Computed properties of Nb4VIr5 (P4/mmm)

The starting structure is a calculated one from the Alexandria database (agm003646934).

How was it computed?
The geometry is from r2SCAN (our DFT code, 500 eV cutoff) under symmetry constraints. Single-point runs followed with the hybrid HSE06 (our DFT code). Values from PBEsol (our DFT code) and the machine-learned potential PET-MAD-S 1.6 follow a separate relaxation.

Computing times, on virtual CPUs of a shared AMD EPYC server
Method | k-points | One run
r2SCAN (our DFT code) | 11×11×2 | 64 s on 1 CPU
r2SCAN (VASP) | 11×11×2 | not given
PBEsol (our DFT code) | 11×11×2 | 45 s on 1 CPU
r2SCAN+SOC (our DFT code) | 11×11×2 | 68 s on 2 CPUs
HSE06 (our DFT code) | 10×10×2 | 83 s on 6 CPUs
HISS (our DFT code) | 10×10×2 | 70 s on 6 CPUs
PET-MAD-S 1.6 | n/a | under 1 s on 1 CPU
One run is the wall time to compute the 10-atom cell from scratch, at fixed geometry with those k-points, plus any analysis of its bands, orbitals and charges, which differs between methods.

HSE06 tends to make a metal's bands too wide and its moments too large, so a GGA is often nearer to measurement. The density of states is a broadened average over interpolated bands, and can be 20% or more from the value at the Fermi level itself.

Where are the atoms?
The crystal is tetragonal (P4/mmm). Its primitive cell in fractional coordinates:
a, b, c = 2.845, 2.845, 19.023 Å; α, β, γ = 90°, 90°, 90°
V 0 0 0
Nb 0 0 0.1941
Nb 0 0 0.8059
Nb 0 0 0.3978
Nb 0 0 0.6022
Ir 0.5 0.5 0.5
Ir 0.5 0.5 0.0872
Ir 0.5 0.5 0.9128
Ir 0.5 0.5 0.2958
Ir 0.5 0.5 0.7042

What does the calculation predict?
Property | r2SCAN | HSE06 | PBEsol | PET-MAD-S 1.6
Formation energy (eV/atom) | −0.587 | n/a | −0.529 | −0.576
Volume per atom (Å³) | 15.39 | n/a | 15.13 | 15.49
Bulk modulus (GPa) | n/a | n/a | 284 | 239
Density of states at E_F (states/eV per atom) | 0.86 | 0.70 | 0.90 | n/a
Shear modulus (GPa) | n/a | n/a | 120 | 88
Debye temperature from elasticity (K) | n/a | n/a | 379 | 327
Highest phonon at Γ (cm⁻¹) | n/a | n/a | 276 | 310

It has no band gap in r2SCAN, and the states at the Fermi level are mainly Nb d, Ir d and V d. It has none in HSE06 or HISS either.

What is known of its stability?
At 0 K, PBEsol finds no imaginary vibration at the zone centre, though PET-MAD-S 1.6 finds a vibration that is very soft or unstable.